Relaxed structures: Mg5ZnTe6

A uniaxial stress strained Mg5ZnTe6 along [0001]. Positive strain is tensile. The atoms and the rest of the lattice relaxed, so that the only stress is the imposed one.

Mg5ZnTe6 (P-31m), relaxed in HSE06 (our DFT code):
{"group": "P-31m", "cell": {"a": 7.246, "c": 6.789}, "sites": [["Mg", "1b", 0, 0, 0.5], ["Mg", "2c", "1/3", "2/3", 0], ["Mg", "2d", "1/3", "2/3", 0.5], ["Te", "6k", 0, 0.33, 0.7531], ["Zn", "1a", 0, 0, 0]]}

Mg5ZnTe6 (P-31m), relaxed in SG4 (VASP):
{"group": "P-31m", "cell": {"a": 7.188, "c": 6.721}, "sites": [["Mg", "1b", 0, 0, 0.5], ["Mg", "2c", "1/3", "2/3", 0], ["Mg", "2d", "1/3", "2/3", 0.5], ["Te", "6k", 0, 0.3285, 0.7541], ["Zn", "1a", 0, 0, 0]]}

Mg5ZnTe6 (P-31m), relaxed in PBEsol+SOC (VASP):
{"group": "P-31m", "cell": {"a": 7.216, "c": 6.749}, "sites": [["Mg", "1b", 0, 0, 0.5], ["Mg", "2c", "1/3", "2/3", 0], ["Mg", "2d", "1/3", "2/3", 0.5], ["Te", "6k", 0, 0.3288, 0.2461], ["Zn", "1a", 0, 0, 0]]}

Mg5ZnTe6 (P-31m), relaxed in r2SCAN+rVV10 (our DFT code):
{"group": "P-31m", "cell": {"a": 7.227, "c": 6.786}, "sites": [["Mg", "1b", 0, 0, 0.5], ["Mg", "2c", "1/3", "2/3", 0], ["Mg", "2d", "1/3", "2/3", 0.5], ["Te", "6k", 0, 0.3296, 0.2466], ["Zn", "1a", 0, 0, 0]]}

Mg5ZnTe6 (P-31m), relaxed in HISS+SOC (our DFT code):
{"group": "P-31m", "cell": {"a": 7.242, "c": 6.789}, "sites": [["Mg", "1b", 0, 0, 0.5], ["Mg", "2c", "1/3", "2/3", 0], ["Mg", "2d", "1/3", "2/3", 0.5], ["Te", "6k", 0, 0.3297, 0.2466], ["Zn", "1a", 0, 0, 0]]}

Mg5ZnTe6 (P-31m), relaxed in PBEsol+D3(BJ) (SIESTA):
{"group": "P-31m", "cell": {"a": 7.168, "c": 6.696}, "sites": [["Mg", "1b", 0, 0, 0.5], ["Mg", "2c", "1/3", "2/3", 0], ["Mg", "2d", "1/3", "2/3", 0.5], ["Te", "6k", 0, 0.3292, 0.2465], ["Zn", "1a", 0, 0, 0]]}

Mg5ZnTe6 (P-31m), -2% uniaxial strain along [0001], relaxed in HSE06 (our DFT code):
{"group": "P-31m", "cell": {"a": 7.282, "c": 6.653}, "sites": [["Mg", "1b", 0, 0, 0.5], ["Mg", "2c", "1/3", "2/3", 0], ["Mg", "2d", "1/3", "2/3", 0.5], ["Te", "6k", 0, 0.3301, 0.247], ["Zn", "1a", 0, 0, 0]]}

Mg5ZnTe6 (P-31m), -2% uniaxial strain along [0001], relaxed in PBEsol (our DFT code):
{"group": "P-31m", "cell": {"a": 7.249, "c": 6.61}, "sites": [["Mg", "1b", 0, 0, 0.5], ["Mg", "2c", "1/3", "2/3", 0], ["Mg", "2d", "1/3", "2/3", 0.5], ["Te", "6k", 0, 0.3289, 0.2461], ["Zn", "1a", 0, 0, 0]]}

Mg5ZnTe6 (P-31m), -2% uniaxial strain along [0001], relaxed in r2SCAN (our DFT code):
{"group": "P-31m", "cell": {"a": 7.295, "c": 6.675}, "sites": [["Mg", "1b", 0, 0, 0.5], ["Mg", "2c", "1/3", "2/3", 0], ["Mg", "2d", "1/3", "2/3", 0.5], ["Te", "6k", 0, 0.3299, 0.2468], ["Zn", "1a", 0, 0, 0]]}

Mg5ZnTe6 (P-31m), -2% uniaxial strain along [0001], relaxed in SG4 (VASP):
{"group": "P-31m", "cell": {"a": 7.227, "c": 6.586}, "sites": [["Mg", "1b", 0, 0, 0.5], ["Mg", "2c", "1/3", "2/3", 0], ["Mg", "2d", "1/3", "2/3", 0.5], ["Te", "6k", 0, 0.3288, 0.2461], ["Zn", "1a", 0, 0, 0]]}

Mg5ZnTe6 (P-31m), -2% uniaxial strain along [0001], relaxed in r2SCAN+rVV10 (our DFT code):
{"group": "P-31m", "cell": {"a": 7.262, "c": 6.65}, "sites": [["Mg", "1b", 0, 0, 0.5], ["Mg", "2c", "1/3", "2/3", 0], ["Mg", "2d", "1/3", "2/3", 0.5], ["Te", "6k", 0, 0.3297, 0.2467], ["Zn", "1a", 0, 0, 0]]}

Mg5ZnTe6 (P-31m), -2% uniaxial strain along [0001], relaxed in HISS+SOC (our DFT code):
{"group": "P-31m", "cell": {"a": 7.276, "c": 6.653}, "sites": [["Mg", "1b", 0, 0, 0.5], ["Mg", "2c", "1/3", "2/3", 0], ["Mg", "2d", "1/3", "2/3", 0.5], ["Te", "6k", 0, 0.3299, 0.2468], ["Zn", "1a", 0, 0, 0]]}

Mg5ZnTe6 (P-31m), -1% uniaxial strain along [0001], relaxed in HSE06 (our DFT code):
{"group": "P-31m", "cell": {"a": 7.264, "c": 6.721}, "sites": [["Mg", "1b", 0, 0, 0.5], ["Mg", "2c", "1/3", "2/3", 0], ["Mg", "2d", "1/3", "2/3", 0.5], ["Te", "6k", 0, 0.3301, 0.2469], ["Zn", "1a", 0, 0, 0]]}

Mg5ZnTe6 (P-31m), -1% uniaxial strain along [0001], relaxed in PBEsol (our DFT code):
{"group": "P-31m", "cell": {"a": 7.229, "c": 6.678}, "sites": [["Mg", "1b", 0, 0, 0.5], ["Mg", "2c", "1/3", "2/3", 0], ["Mg", "2d", "1/3", "2/3", 0.5], ["Te", "6k", 0, 0.3287, 0.246], ["Zn", "1a", 0, 0, 0]]}

Mg5ZnTe6 (P-31m), -1% uniaxial strain along [0001], relaxed in r2SCAN (our DFT code):
{"group": "P-31m", "cell": {"a": 7.277, "c": 6.743}, "sites": [["Mg", "1b", 0, 0, 0.5], ["Mg", "2c", "1/3", "2/3", 0], ["Mg", "2d", "1/3", "2/3", 0.5], ["Te", "6k", 0, 0.3298, 0.2468], ["Zn", "1a", 0, 0, 0]]}

Mg5ZnTe6 (P-31m), -1% uniaxial strain along [0001], relaxed in SG4 (VASP):
{"group": "P-31m", "cell": {"a": 7.207, "c": 6.654}, "sites": [["Mg", "1b", 0, 0, 0.5], ["Mg", "2c", "1/3", "2/3", 0], ["Mg", "2d", "1/3", "2/3", 0.5], ["Te", "6k", 0, 0.3287, 0.246], ["Zn", "1a", 0, 0, 0]]}

Mg5ZnTe6 (P-31m), -1% uniaxial strain along [0001], relaxed in r2SCAN+rVV10 (our DFT code):
{"group": "P-31m", "cell": {"a": 7.244, "c": 6.718}, "sites": [["Mg", "1b", 0, 0, 0.5], ["Mg", "2c", "1/3", "2/3", 0], ["Mg", "2d", "1/3", "2/3", 0.5], ["Te", "6k", 0, 0.3296, 0.2467], ["Zn", "1a", 0, 0, 0]]}

Mg5ZnTe6 (P-31m), -1% uniaxial strain along [0001], relaxed in HISS+SOC (our DFT code):
{"group": "P-31m", "cell": {"a": 7.259, "c": 6.721}, "sites": [["Mg", "1b", 0, 0, 0.5], ["Mg", "2c", "1/3", "2/3", 0], ["Mg", "2d", "1/3", "2/3", 0.5], ["Te", "6k", 0, 0.3298, 0.2467], ["Zn", "1a", 0, 0, 0]]}

Mg5ZnTe6 (P-31m), +1% uniaxial strain along [0001], relaxed in HSE06 (our DFT code):
{"group": "P-31m", "cell": {"a": 7.229, "c": 6.857}, "sites": [["Mg", "1b", 0, 0, 0.5], ["Mg", "2c", "1/3", "2/3", 0], ["Mg", "2d", "1/3", "2/3", 0.5], ["Te", "6k", 0, 0.3299, 0.7532], ["Zn", "1a", 0, 0, 0]]}

Mg5ZnTe6 (P-31m), +1% uniaxial strain along [0001], relaxed in PBEsol (our DFT code):
{"group": "P-31m", "cell": {"a": 7.193, "c": 6.813}, "sites": [["Mg", "1b", 0, 0, 0.5], ["Mg", "2c", "1/3", "2/3", 0], ["Mg", "2d", "1/3", "2/3", 0.5], ["Te", "6k", 0, 0.3285, 0.2459], ["Zn", "1a", 0, 0, 0]]}

Mg5ZnTe6 (P-31m), +1% uniaxial strain along [0001], relaxed in r2SCAN (our DFT code):
{"group": "P-31m", "cell": {"a": 7.245, "c": 6.88}, "sites": [["Mg", "1b", 0, 0, 0.5], ["Mg", "2c", "1/3", "2/3", 0], ["Mg", "2d", "1/3", "2/3", 0.5], ["Te", "6k", 0, 0.3296, 0.2466], ["Zn", "1a", 0, 0, 0]]}

Mg5ZnTe6 (P-31m), +1% uniaxial strain along [0001], relaxed in SG4 (VASP):
{"group": "P-31m", "cell": {"a": 7.17, "c": 6.788}, "sites": [["Mg", "1b", 0, 0, 0.5], ["Mg", "2c", "1/3", "2/3", 0], ["Mg", "2d", "1/3", "2/3", 0.5], ["Te", "6k", 0, 0.3284, 0.2458], ["Zn", "1a", 0, 0, 0]]}

Mg5ZnTe6 (P-31m), +1% uniaxial strain along [0001], relaxed in r2SCAN+rVV10 (our DFT code):
{"group": "P-31m", "cell": {"a": 7.211, "c": 6.854}, "sites": [["Mg", "1b", 0, 0, 0.5], ["Mg", "2c", "1/3", "2/3", 0], ["Mg", "2d", "1/3", "2/3", 0.5], ["Te", "6k", 0, 0.3295, 0.2465], ["Zn", "1a", 0, 0, 0]]}

Mg5ZnTe6 (P-31m), +1% uniaxial strain along [0001], relaxed in HISS+SOC (our DFT code):
{"group": "P-31m", "cell": {"a": 7.226, "c": 6.857}, "sites": [["Mg", "1b", 0, 0, 0.5], ["Mg", "2c", "1/3", "2/3", 0], ["Mg", "2d", "1/3", "2/3", 0.5], ["Te", "6k", 0, 0.3297, 0.2466], ["Zn", "1a", 0, 0, 0]]}

Mg5ZnTe6 (P-31m), +2% uniaxial strain along [0001], relaxed in HSE06 (our DFT code):
{"group": "P-31m", "cell": {"a": 7.214, "c": 6.925}, "sites": [["Mg", "1b", 0, 0, 0.5], ["Mg", "2c", "1/3", "2/3", 0], ["Mg", "2d", "1/3", "2/3", 0.5], ["Te", "6k", 0, 0.3299, 0.2467], ["Zn", "1a", 0, 0, 0]]}

Mg5ZnTe6 (P-31m), +2% uniaxial strain along [0001], relaxed in PBEsol (our DFT code):
{"group": "P-31m", "cell": {"a": 7.17, "c": 6.88}, "sites": [["Mg", "1b", 0, 0, 0.5], ["Mg", "2c", "1/3", "2/3", 0], ["Mg", "2d", "1/3", "2/3", 0.5], ["Te", "6k", 0, 0.3284, 0.2458], ["Zn", "1a", 0, 0, 0]]}

Mg5ZnTe6 (P-31m), +2% uniaxial strain along [0001], relaxed in r2SCAN (our DFT code):
{"group": "P-31m", "cell": {"a": 7.23, "c": 6.948}, "sites": [["Mg", "1b", 0, 0, 0.5], ["Mg", "2c", "1/3", "2/3", 0], ["Mg", "2d", "1/3", "2/3", 0.5], ["Te", "6k", 0, 0.3296, 0.2465], ["Zn", "1a", 0, 0, 0]]}

Mg5ZnTe6 (P-31m), +2% uniaxial strain along [0001], relaxed in SG4 (VASP):
{"group": "P-31m", "cell": {"a": 7.147, "c": 6.855}, "sites": [["Mg", "1b", 0, 0, 0.5], ["Mg", "2c", "1/3", "2/3", 0], ["Mg", "2d", "1/3", "2/3", 0.5], ["Te", "6k", 0, 0.3283, 0.2457], ["Zn", "1a", 0, 0, 0]]}

Mg5ZnTe6 (P-31m), +2% uniaxial strain along [0001], relaxed in PBEsol+SOC (VASP):
{"group": "P-31m", "cell": {"a": 7.177, "c": 6.884}, "sites": [["Mg", "1b", 0, 0, 0.5], ["Mg", "2c", "1/3", "2/3", 0], ["Mg", "2d", "1/3", "2/3", 0.5], ["Te", "6k", 0, 0.3286, 0.2459], ["Zn", "1a", 0, 0, 0]]}

Mg5ZnTe6 (P-31m), +2% uniaxial strain along [0001], relaxed in r2SCAN+rVV10 (our DFT code):
{"group": "P-31m", "cell": {"a": 7.196, "c": 6.921}, "sites": [["Mg", "1b", 0, 0, 0.5], ["Mg", "2c", "1/3", "2/3", 0], ["Mg", "2d", "1/3", "2/3", 0.5], ["Te", "6k", 0, 0.3294, 0.2464], ["Zn", "1a", 0, 0, 0]]}

Mg5ZnTe6 (P-31m), +2% uniaxial strain along [0001], relaxed in HISS+SOC (our DFT code):
{"group": "P-31m", "cell": {"a": 7.211, "c": 6.925}, "sites": [["Mg", "1b", 0, 0, 0.5], ["Mg", "2c", "1/3", "2/3", 0], ["Mg", "2d", "1/3", "2/3", 0.5], ["Te", "6k", 0, 0.3296, 0.2465], ["Zn", "1a", 0, 0, 0]]}

Mg5ZnTe6 (P-31m), +2% uniaxial strain along [0001], relaxed in PBEsol+D3(BJ) (SIESTA):
{"group": "P-31m", "cell": {"a": 7.129, "c": 6.83}, "sites": [["Mg", "1b", 0, 0, 0.5], ["Mg", "2c", "1/3", "2/3", 0], ["Mg", "2d", "1/3", "2/3", 0.5], ["Te", "6k", 0, 0.3291, 0.2463], ["Zn", "1a", 0, 0, 0]]}

Mg5ZnTe6 (P-31m), +2% uniaxial strain along [0001], other dimensions held, relaxed in HSE06 (our DFT code):
{"group": "P-31m", "cell": {"a": 7.246, "c": 6.925}, "sites": [["Mg", "1b", 0, 0, 0.5], ["Mg", "2c", "1/3", "2/3", 0], ["Mg", "2d", "1/3", "2/3", 0.5], ["Te", "6k", 0, 0.3298, 0.7533], ["Zn", "1a", 0, 0, 0]]}

Mg5ZnTe6 (P-31m), +2% uniaxial strain along [0001], other dimensions held, relaxed in PBEsol (our DFT code):
{"group": "P-31m", "cell": {"a": 7.211, "c": 6.88}, "sites": [["Mg", "1b", 0, 0, 0.5], ["Mg", "2c", "1/3", "2/3", 0], ["Mg", "2d", "1/3", "2/3", 0.5], ["Te", "6k", 0, 0.3285, 0.2458], ["Zn", "1a", 0, 0, 0]]}

Mg5ZnTe6 (P-31m), +2% uniaxial strain along [0001], other dimensions held, relaxed in r2SCAN (our DFT code):
{"group": "P-31m", "cell": {"a": 7.261, "c": 6.948}, "sites": [["Mg", "1b", 0, 0, 0.5], ["Mg", "2c", "1/3", "2/3", 0], ["Mg", "2d", "1/3", "2/3", 0.5], ["Te", "6k", 0, 0.3296, 0.2465], ["Zn", "1a", 0, 0, 0]]}

Mg5ZnTe6 (P-31m), +2% uniaxial strain along [0001], other dimensions held, relaxed in SG4 (VASP):
{"group": "P-31m", "cell": {"a": 7.188, "c": 6.855}, "sites": [["Mg", "1b", 0, 0, 0.5], ["Mg", "2c", "1/3", "2/3", 0], ["Mg", "2d", "1/3", "2/3", 0.5], ["Te", "6k", 0, 0.3283, 0.2457], ["Zn", "1a", 0, 0, 0]]}

Mg5ZnTe6 (P-31m), +2% uniaxial strain along [0001], other dimensions held, relaxed in r2SCAN+rVV10 (our DFT code):
{"group": "P-31m", "cell": {"a": 7.228, "c": 6.921}, "sites": [["Mg", "1b", 0, 0, 0.5], ["Mg", "2c", "1/3", "2/3", 0], ["Mg", "2d", "1/3", "2/3", 0.5], ["Te", "6k", 0, 0.3294, 0.2464], ["Zn", "1a", 0, 0, 0]]}

Mg5ZnTe6 (P-31m), +2% uniaxial strain along [0001], other dimensions held, relaxed in HISS+SOC (our DFT code):
{"group": "P-31m", "cell": {"a": 7.242, "c": 6.925}, "sites": [["Mg", "1b", 0, 0, 0.5], ["Mg", "2c", "1/3", "2/3", 0], ["Mg", "2d", "1/3", "2/3", 0.5], ["Te", "6k", 0, 0.3296, 0.2465], ["Zn", "1a", 0, 0, 0]]}
